Relaxed structures: SiO2

The crystal structure of SiO2 was changed from Cmcm to P3221, P41212 or P6222. The composition was held, and the atoms and the lattice relaxed within each structure's symmetry.

SiO2 (Cmcm), unstable to distortion according to a learned potential, relaxed in PBEsol (Quantum ESPRESSO):
{"group": "Cmcm", "cell": {"a": 7.521, "b": 16.232, "c": 5.243}, "sites": [["O", "4b", 0, 0.5, 0], ["O", "4c", 0, 0.1694, 0.25], ["O", "8d", 0.25, 0.25, 0], ["O", "8g", 0.1767, 0.3868, 0.75], ["Si", "4c", 0, 0.443, 0.75], ["Si", "8g", 0.2064, 0.1962, 0.25]]}

SiO2 (Cmcm), unstable to distortion according to a learned potential, relaxed in LDA (VASP):
{"group": "Cmcm", "cell": {"a": 7.501, "b": 16.196, "c": 5.229}, "sites": [["O", "4b", 0, 0.5, 0], ["O", "4c", 0, 0.1696, 0.25], ["O", "8d", 0.25, 0.25, 0], ["O", "8g", 0.1763, 0.3867, 0.75], ["Si", "4c", 0, 0.4431, 0.75], ["Si", "8g", 0.2065, 0.1961, 0.25]]}

SiO2 (Cmcm), unstable to distortion according to a learned potential, relaxed in AM05 (SIESTA):
{"group": "Cmcm", "cell": {"a": 7.556, "b": 16.379, "c": 5.293}, "sites": [["O", "4b", 0, 0.5, 0], ["O", "4c", 0, 0.1679, 0.25], ["O", "8d", 0.25, 0.25, 0], ["O", "8g", 0.1787, 0.3876, 0.75], ["Si", "4c", 0, 0.4429, 0.75], ["Si", "8g", 0.2063, 0.1961, 0.25]]}

SiO2 (P3221), relaxed in PBEsol (Quantum ESPRESSO):
{"group": "P3_221", "cell": {"a": 4.942, "c": 5.434}, "sites": [["O", "6c", 0.1462, 0.7333, 0.5474], ["Si", "3a", 0, 0.4704, "1/3"]]}

SiO2 (P3221), relaxed in AM05 (SIESTA):
{"group": "P3_221", "cell": {"a": 4.9, "c": 5.389}, "sites": [["O", "6c", 0.1277, 0.7215, 0.5587], ["Si", "3a", 0, 0.4632, "1/3"]]}

SiO2 (P41212), relaxed in AM05 (SIESTA):
{"group": "P4_12_12", "cell": {"a": 4.89, "c": 6.721}, "sites": [["O", "8b", 0.138, 0.2314, 0.8028], ["Si", "4a", 0.1852, 0.8148, 0.25]]}
